Trigonal CdHfN2 from first principles

CdHfN2 was built from MgHfN2 (R-3m) by replacing Mg by Cd.

HSE06: hybrid DFT (our DFT code), gave the structure
r2SCAN: meta-GGA DFT (our DFT code), relaxed for itself
RPA@r2SCAN: random-phase approximation (VASP), at the HSE06 geometry
SevenNet-l3i5: machine-learned potential, relaxed for itself

Computing times, on virtual CPUs of a shared AMD EPYC server
Method | k-points | One run
HSE06 (our DFT code) | 10×10×10 | 37 s on 4 CPUs
HSE06 (VASP) | 5×5×5 | not given
r2SCAN (our DFT code) | 10×10×10 | 36 s on 1 CPU
revTPSS (VASP) | 10×10×10 | not given
M06 (VASP) | 6×6×6 | not given
RPA@r2SCAN (VASP) | n/a | not given
SevenNet-l3i5 | n/a | under 1 s on 1 CPU
One run is the wall time to compute the 4-atom cell from scratch, at fixed geometry with those k-points, plus any analysis of its bands, orbitals and charges, which differs between methods. Semilocal runs correct the energies, forces and stresses of HSE06 (VASP) for a coarse k-mesh, and a single run's time leaves them out. The RPA's time for a cell covers about twenty starts of its program, on the primitive cell and several k-meshes, which count as one run.

The RPA's numerical error is about 5 meV per atom in a crystal with a clear gap and 15 in one without, or at times three times that, so it doesn't resolve smaller differences.

data_CdHfN2
_symmetry_space_group_name_H-M 'R-3m'
_symmetry_Int_Tables_number 166
_cell_length_a 3.284
_cell_length_b 3.284
_cell_length_c 16.235
_cell_angle_alpha 90
_cell_angle_beta 90
_cell_angle_gamma 120
loop_
_atom_site_label
_atom_site_fract_x
_atom_site_fract_y
_atom_site_fract_z
N1 0 0 0.237
Cd1 0 0 0
Hf1 0 0 0.5

Hf has 6 N at 2.21 Å; Cd has 6 N at 2.46 Å.

Property | Method and value
Band gap (eV) | HSE06 gives 2.82, r2SCAN gives 2.13
Formation energy (eV/atom) | HSE06 gives −0.807, r2SCAN gives −0.955, RPA@r2SCAN gives −0.881, SevenNet-l3i5 gives −0.834
Volume per atom (Å³) | HSE06 gives 12.64, r2SCAN gives 12.67, SevenNet-l3i5 gives 12.76
Bulk modulus (GPa) | SevenNet-l3i5 gives 179
Harmonic-mean electron mass (m_e) | r2SCAN gives 0.226
Shear modulus (GPa) | SevenNet-l3i5 gives 45

In HSE06 the gap is indirect; the conduction edge is mainly N s and Cd s. In VASP, HSE06 gives a formation energy of −0.879 eV/atom. GAM in the program VASP disagrees on the formation energy, giving −0.244 eV/atom. Local-orbital LDA in the program SIESTA disagrees on the shear modulus, giving 78 GPa.

At 0 K, HSE06 finds no imaginary vibration at the zone centre.